Relaxed structures: HfTaNb2N4

Hydrostatic pressure was applied to HfTaNb2N4. The atoms and the lattice relaxed at each pressure.

HfTaNb2N4 (P2/m), unstable to distortion according to a learned potential, relaxed in PBE (VASP):
{"group": "P2/m", "cell": {"a": 5.444, "b": 3.149, "c": 5.45, "beta": 109.47}, "sites": [["Hf", "1d", 0.5, 0, 0], ["N", "2m", 0.2451, 0, 0.2424], ["N", "2n", 0.2501, 0.5, 0.7569], ["Nb", "1c", 0, 0, 0.5], ["Nb", "1h", 0.5, 0.5, 0.5], ["Ta", "1b", 0, 0.5, 0]]}

HfTaNb2N4 (P2/m), at 2.5 GPa, relaxed in r2SCAN (VASP):
{"group": "P2/m", "cell": {"a": 5.411, "b": 3.13, "c": 5.427, "beta": 109.42}, "sites": [["Hf", "1d", 0.5, 0, 0], ["N", "2m", 0.2445, 0, 0.2401], ["N", "2n", 0.2512, 0.5, 0.7595], ["Nb", "1c", 0, 0, 0.5], ["Nb", "1h", 0.5, 0.5, 0.5], ["Ta", "1b", 0, 0.5, 0]]}

HfTaNb2N4 (P2/m), at 5 GPa, relaxed in r2SCAN (VASP):
{"group": "P2/m", "cell": {"a": 5.398, "b": 3.123, "c": 5.412, "beta": 109.43}, "sites": [["Hf", "1d", 0.5, 0, 0], ["N", "2m", 0.2446, 0, 0.2404], ["N", "2n", 0.2511, 0.5, 0.7592], ["Nb", "1c", 0, 0, 0.5], ["Nb", "1h", 0.5, 0.5, 0.5], ["Ta", "1b", 0, 0.5, 0]]}

HfTaNb2N4 (P2/m), at 5 GPa, relaxed in PBE (VASP):
{"group": "P2/m", "cell": {"a": 5.416, "b": 3.133, "c": 5.418, "beta": 109.48}, "sites": [["Hf", "1d", 0.5, 0, 0], ["N", "2m", 0.2454, 0, 0.243], ["N", "2n", 0.25, 0.5, 0.7563], ["Nb", "1c", 0, 0, 0.5], ["Nb", "1h", 0.5, 0.5, 0.5], ["Ta", "1b", 0, 0.5, 0]]}

HfTaNb2N4 (P2/m), at 7.5 GPa, relaxed in r2SCAN (VASP):
{"group": "P2/m", "cell": {"a": 5.385, "b": 3.115, "c": 5.398, "beta": 109.43}, "sites": [["Hf", "1d", 0.5, 0, 0], ["N", "2m", 0.2448, 0, 0.2407], ["N", "2n", 0.2511, 0.5, 0.7589], ["Nb", "1c", 0, 0, 0.5], ["Nb", "1h", 0.5, 0.5, 0.5], ["Ta", "1b", 0, 0.5, 0]]}

HfTaNb2N4 (P2/m), at 7.5 GPa, relaxed in PBE (VASP):
{"group": "P2/m", "cell": {"a": 5.403, "b": 3.125, "c": 5.404, "beta": 109.48}, "sites": [["Hf", "1d", 0.5, 0, 0], ["N", "2m", 0.2455, 0, 0.2433], ["N", "2n", 0.2499, 0.5, 0.7561], ["Nb", "1c", 0, 0, 0.5], ["Nb", "1h", 0.5, 0.5, 0.5], ["Ta", "1b", 0, 0.5, 0]]}

HfTaNb2N4 (P2/m), at 7.5 GPa, relaxed in PBEsol (SIESTA):
{"group": "P2/m", "cell": {"a": 5.364, "b": 3.103, "c": 5.367, "beta": 109.47}, "sites": [["Hf", "1d", 0.5, 0, 0], ["N", "2m", 0.2448, 0, 0.2431], ["N", "2n", 0.249, 0.5, 0.7556], ["Nb", "1c", 0, 0, 0.5], ["Nb", "1h", 0.5, 0.5, 0.5], ["Ta", "1b", 0, 0.5, 0]]}

HfTaNb2N4 (P2/m), at 10 GPa, relaxed in r2SCAN (VASP):
{"group": "P2/m", "cell": {"a": 5.373, "b": 3.108, "c": 5.385, "beta": 109.44}, "sites": [["Hf", "1d", 0.5, 0, 0], ["N", "2m", 0.2449, 0, 0.241], ["N", "2n", 0.251, 0.5, 0.7586], ["Nb", "1c", 0, 0, 0.5], ["Nb", "1h", 0.5, 0.5, 0.5], ["Ta", "1b", 0, 0.5, 0]]}

HfTaNb2N4 (P2/m), at 10 GPa, relaxed in PBE (VASP):
{"group": "P2/m", "cell": {"a": 5.39, "b": 3.117, "c": 5.391, "beta": 109.49}, "sites": [["Hf", "1d", 0.5, 0, 0], ["N", "2m", 0.2456, 0, 0.2435], ["N", "2n", 0.2499, 0.5, 0.7558], ["Nb", "1c", 0, 0, 0.5], ["Nb", "1h", 0.5, 0.5, 0.5], ["Ta", "1b", 0, 0.5, 0]]}
